Relaxed structures: PtPdSi2

One point defect at a time was put into strained PtPdSi2: Si vacancy (site 2 of 2); Si-on-Pt antisite. The perfect cell has 32 atoms. Its lattice was held, and the atoms relaxed.

PtPdSi2 (Pmn21), under +1.6% of biaxial strain in the (001) plane (on the ordered crystal's own axes), relaxed in LDA (VASP):
{"group": "Pmn2_1", "cell": {"a": 3.584, "b": 5.63, "c": 5.863}, "sites": [["Pd", "2a", 0, 0.2516, 0.6919], ["Pt", "2a", 0, 0.7501, 0.8083], ["Si", "2a", 0, 0.4276, 0.0838], ["Si", "2a", 0, 0.9332, 0.416]]}

A neutral Si vacancy (site 2 of 2) in PtPdSi2 (Pmn21), under +1.6% of biaxial strain in the (001) plane (on the ordered crystal's own axes), 32-atom cell, relaxed in LDA (VASP):
31
Lattice="0 -5.6304 5.8628 0 5.6304 5.8628 -7.1673 5.6304 0" pbc="T T T"
Si -3.65 3.211 0.507
Pd -1.8 1.418 1.125
Pt -5.364 4.301 1.853
Si 0 0.334 2.436
Si -5.387 2.409 3.376
Si -1.759 2.457 3.467
Pd 0 -1.466 4.065
Pd -3.557 4.226 4.091
Pt 0 -4.242 4.729
Pt -3.578 1.414 4.711
Pt 0 1.371 4.663
Pt -3.589 7.044 4.711
Si -5.448 -0.446 5.43
Si -1.785 -0.365 5.369
Si -1.719 5.185 5.43
Si -5.382 5.266 5.369
Si 0 -2.429 6.356
Si -3.517 3.211 6.369
Pd -5.367 1.418 6.988
Pd -1.834 1.423 6.983
Pd -5.333 7.053 6.983
Pt -1.822 -1.428 7.648
Pt -5.345 4.202 7.648
Pt -1.803 4.301 7.716
Si 0 0.409 8.235
Si -3.58 0.356 8.3
Si -3.587 5.986 8.3
Si -1.78 2.409 9.239
Si -5.409 2.457 9.33
Pd 0 -1.368 9.874
Pd -3.61 4.226 9.954

A neutral Si-on-Pt antisite in PtPdSi2 (Pmn21), under +1.6% of biaxial strain in the (001) plane (on the ordered crystal's own axes), 32-atom cell, relaxed in LDA (VASP):
32
Lattice="0 -5.6304 5.8628 0 5.6304 5.8628 -7.1673 5.6304 0" pbc="T T T"
Si -3.606 3.246 0.479
Pd -1.792 1.369 1.115
Pt -5.399 4.253 1.808
Si -7.108 6.078 2.426
Si -5.377 2.421 3.416
Si -1.792 2.386 3.377
Pd -0.055 -1.393 4.022
Pd -3.608 4.195 4.044
Pt -3.551 1.404 4.734
Pt -0.032 1.404 4.734
Pt -7.115 1.403 4.773
Pt -3.636 7.034 4.773
Si -5.348 -0.383 5.371
Si -1.792 -0.367 5.395
Si -5.403 5.247 5.371
Si -1.792 5.231 5.356
Si -7.145 3.246 6.342
Si -3.582 3.253 6.333
Si -0.001 3.253 6.333
Pd -5.313 1.446 6.98
Pd -1.792 1.427 7.037
Pd -5.438 7.076 6.98
Pt -1.792 -1.417 7.659
Si -1.792 4.092 7.708
Pt -5.352 4.253 7.671
Si -3.584 0.361 8.323
Si 0 0.361 8.323
Si -3.643 6.078 8.289
Si -5.374 2.421 9.279
Si -1.792 2.273 9.368
Pd -7.143 4.195 9.907
Pd -3.529 4.238 9.885
